Crystal record: Lu5Ni2In4 (Pbam)

The starting structure is Materials Project mp-646321.

VASP relaxed the atoms and the lattice in PBE, with PBE PAW potentials (Ni_pv, In_d, Lu_3), a 520 eV cutoff, Gaussian smearing of 0.1 eV and 4×2×8 k-points along the computed cell's own vectors. The spins are collinear and spin–orbit coupling is left out, so no moment has an orbital part. An atom's moment is the part within a sphere round it, so the atoms' moments needn't add up to the cell's.

Computing times, on virtual CPUs of a shared server
Method | k-points | Work | Runs | Total CPU time
PBE (VASP) | 4×2×8 | 1 cell of 22 atoms, relaxed | 4 | 31 h
A total includes any relaxation, mostly from another method's geometry, and further runs for band edges, spin states, other properties or references, whose cells and meshes can differ.

The PBE formation energy is against the pure elements, each relaxed by the same method, and has no fitted corrections. In a test on known compounds, such values lay typically 0.05 eV per atom from measured enthalpies, and over 0.18 in one case of ten. It doesn't show whether the crystal is stable against other compounds.

The crystal is orthorhombic (Pbam). Its 22-atom cell in POSCAR format:
Lu5Ni2In4
1.0
7.8366 0 0
0 17.6237 0
0 0 3.5432
Ni In Lu
4 8 10
Direct
0.9697 0.1963 0.5
0.0303 0.8037 0.5
0.5303 0.6963 0.5
0.4697 0.3037 0.5
0.2047 0.0678 0.5
0.4288 0.8487 0.5
0.5712 0.1513 0.5
0.0712 0.3487 0.5
0.9288 0.6513 0.5
0.7953 0.9322 0.5
0.7047 0.4322 0.5
0.2953 0.5678 0.5
0.883 0.0884 0
0.7502 0.2787 0
0.7498 0.7787 0
0.383 0.4116 0
0.117 0.9116 0
0.2498 0.7213 0
0.5 0 0
0.2502 0.2213 0
0.617 0.5884 0
0 0.5 0

Spin moments in μB, in the same order of atoms:
PBE: 0.00 0.00 0.00 0.00 0.00 0.00 0.00 0.00 0.00 0.00 0.00 0.00 0.00 0.00 0.00 0.00 0.00 0.00 0.00 0.00 0.00 0.00

Property | Method and value
Net spin moment of the 22-atom cell | PBE gives 0.00 μB
Formation energy | PBE gives −0.522 eV/atom
Volume | PBE gives 22.24 Å³ per atom

In PBE the state given has no atom with a moment of 0.1 μB or more, and no gap or one of under 0.1 eV. Its spins started with sizes of 1.5 μB on Ni. The crystal was first relaxed from a start with parallel spins, and two other patterns of signs were then tried at that geometry. Both ended with much the same moments as the first. An order that wasn't tried may lie lower. The relaxation kept the symmetry of the atoms and their starting spins. Any distortions of under 0.02 Å were then averaged out.